Relaxed structures: Pb3SeTe2

Films of Pb3SeTe2 with (110) faces were cut to different thicknesses. Each has the bulk's composition, and bare surfaces. Indices refer to the conventional cell of the ordered crystal (I4/mmm). On the cubic axes of the simpler crystal in which Se and Te aren't told apart, (110) is of the type {100}. The in-plane lattice was held at the bulk's, and all atoms relaxed.

Pb3SeTe2 (I4/mmm), relaxed in PBEsol (GPAW):
{"group": "I4/mmm", "cell": {"a": 4.476, "c": 18.941}, "sites": [["Pb", "2a", 0, 0, 0], ["Pb", "4e", 0, 0, 0.3396], ["Se", "2b", 0, 0, 0.5], ["Te", "4e", 0, 0, 0.1685]]}

The (110) surface of Pb3SeTe2 (I4/mmm), 6.3 Å film, relaxed in PBEsol (GPAW):
12
Lattice="6.3301 0 0 -3.1651 9.4703 0 0 0 16.1716" pbc="T T F"
Te 3.165 3.209 6.381
Te 0 6.261 6.381
Se 0 0 6.696
Pb 3.165 0 6.702
Pb 0 3.066 6.8
Pb 3.165 6.405 6.8
Pb 3.165 3.066 9.372
Pb 0 6.405 9.372
Pb 0 0 9.47
Se 3.165 0 9.475
Te 0 3.209 9.79
Te 3.165 6.261 9.79

The (110) surface of Pb3SeTe2 (I4/mmm), 9.5 Å film, relaxed in PBEsol (GPAW):
18
Lattice="6.3301 0 0 -3.1651 9.4703 0 0 0 19.3432" pbc="T T F"
Te 3.165 3.19 6.498
Te 0 6.28 6.498
Pb 0 3.021 6.606
Pb 3.165 6.449 6.606
Se 0 0 6.685
Pb 3.165 0 6.769
Pb 0 0 9.672
Se 3.165 0 9.672
Pb 3.165 3.086 9.672
Te 0 3.194 9.672
Te 3.165 6.276 9.672
Pb 0 6.384 9.672
Pb 3.165 0 12.574
Se 0 0 12.658
Pb 0 3.021 12.737
Pb 3.165 6.449 12.737
Te 3.165 3.19 12.845
Te 0 6.28 12.845

The (110) surface of Pb3SeTe2 (I4/mmm), 12.7 Å film, relaxed in PBEsol (GPAW):
24
Lattice="6.3301 0 0 -3.1651 9.4703 0 0 0 22.5148" pbc="T T F"
Te 3.165 3.197 6.36
Te 0 6.273 6.36
Se 0 0 6.747
Pb 0 3.06 6.706
Pb 3.165 6.411 6.706
Pb 3.165 0 6.771
Pb 3.165 3.062 9.435
Pb 0 6.408 9.435
Pb 0 0 9.587
Se 3.165 0 9.598
Te 0 3.212 9.729
Te 3.165 6.259 9.729
Te 3.165 3.212 12.786
Te 0 6.259 12.786
Se 0 0 12.916
Pb 3.165 0 12.928
Pb 0 3.062 13.079
Pb 3.165 6.408 13.079
Pb 0 0 15.744
Se 3.165 0 15.767
Pb 3.165 3.06 15.809
Pb 0 6.411 15.809
Te 0 3.197 16.155
Te 3.165 6.273 16.155
